Co2Cu3Al5 (P4/mmm)

Co2Cu3Al5 was derived from Pt2Cu3Al5 (P4/mmm; itself made from AlCu by substitution) by replacing Pt by Co.

The geometry is from PBE (420 eV cutoff) under symmetry constraints. Values from the machine-learned potential SevenNet-l3i5 and r2SCAN follow a separate relaxation.

Computing times, on virtual CPUs of a shared Intel Xeon (Granite Rapids) server
Method | k-points | One run
PBE | 9×9×2 | 99 s on 1 CPU
r2SCAN | 9×9×2 | 3 min on 1 CPU
SevenNet-l3i5 | n/a | under 1 s on 1 CPU
One run is the wall time to compute the 10-atom cell from scratch, at fixed geometry with those k-points, plus any analysis of its bands, orbitals and charges, which differs between methods.

The density of states is a broadened average over interpolated bands, and can be 20% or more from the value at the Fermi level itself. Bulk Co2Cu3Al5 was computed with parallel spins. At its relaxed geometry under PBE, the lower of two antiparallel starts ends within 15 meV per magnetic atom, so the true order is left open. A review of the runs doubts the density of states, as the k-mesh, or the interpolation on it, may be too coarse.

data_Co2Cu3Al5
_symmetry_space_group_name_H-M 'P4/mmm'
_symmetry_Int_Tables_number 123
_cell_length_a 2.887
_cell_length_b 2.887
_cell_length_c 15.2
_cell_angle_alpha 90
_cell_angle_beta 90
_cell_angle_gamma 90
loop_
_atom_site_label
_atom_site_fract_x
_atom_site_fract_y
_atom_site_fract_z
Al1 0 0 0.1833
Al2 0 0 0
Al3 0 0 0.3925
Cu1 0.5 0.5 0.2887
Cu2 0.5 0.5 0.5
Co1 0.5 0.5 0.0953

Property | PBE | SevenNet-l3i5 | r2SCAN
Formation energy (eV/atom) | −0.351 | −0.392 | −0.354
Spin moment per atom (μB) | 0.07 | n/a | 0.11
Volume per atom (Å³) | 12.67 | 12.80 | 12.32
Bulk modulus (GPa) | n/a | 139 | n/a
Density of states at E_F (states/eV per atom) | 0.34 | n/a | 0.25
Highest phonon at Γ (cm⁻¹) | 383 | 346 | n/a

It has no band gap in PBE.

At 0 K, PBE finds no imaginary vibration at the zone centre, though SevenNet-l3i5 finds a vibration that is very soft or unstable.